Relaxed structures: TiPdNi2Si4

Shear strain was applied to TiPdNi2Si4 between [001] and [010]. The strain is the decrease of the right angle between them, in hundredths of a radian. Indices refer to the conventional cell of the ordered crystal (Pm). Only the atoms relaxed in the strained cells.

TiPdNi2Si4 (Pm), +1.8% shear strain between [001] and [010], relaxed in PBEsol (VASP):
8
Lattice="-0.1007 -0.0009 -5.6696 0.0267 2.9637 0 6.367 0.0573 0" pbc="T T T"
Ni 1.138 1.508 -5.609
Si 3.465 1.519 -4.774
Si 0.273 0.032 -3.932
Ti 4.402 2.998 -2.855
Pd 1.947 1.497 -2.836
Si 6.069 1.511 -1.699
Si 2.733 2.983 -0.965
Ni 5.171 2.997 -0.009

TiPdNi2Si4 (Pm), +3.6% shear strain between [001] and [010], relaxed in PBEsol (VASP):
8
Lattice="-0.1007 -0.0018 -5.6696 0.0533 2.9637 0 6.367 0.1146 0" pbc="T T T"
Ni 1.154 1.536 -5.61
Si 3.474 1.554 -4.772
Si 0.273 0.068 -3.937
Ti 4.433 3.029 -2.857
Pd 1.958 1.515 -2.835
Si 6.081 1.537 -1.692
Si 2.763 3.003 -0.967
Ni 5.195 3.029 -0.007

TiPdNi2Si4 (Pm), +5.4% shear strain between [001] and [010], relaxed in PBEsol (VASP):
8
Lattice="-0.1007 -0.0027 -5.6696 0.08 2.9637 0 6.367 0.1719 0" pbc="T T T"
Ni 1.173 1.567 -5.612
Si 3.479 1.587 -4.768
Si 0.273 0.112 -3.949
Ti 4.467 3.052 -2.862
Pd 1.968 1.537 -2.832
Si 6.092 1.556 -1.679
Si 2.799 3.028 -0.971
Ni 5.214 3.057 -0.005
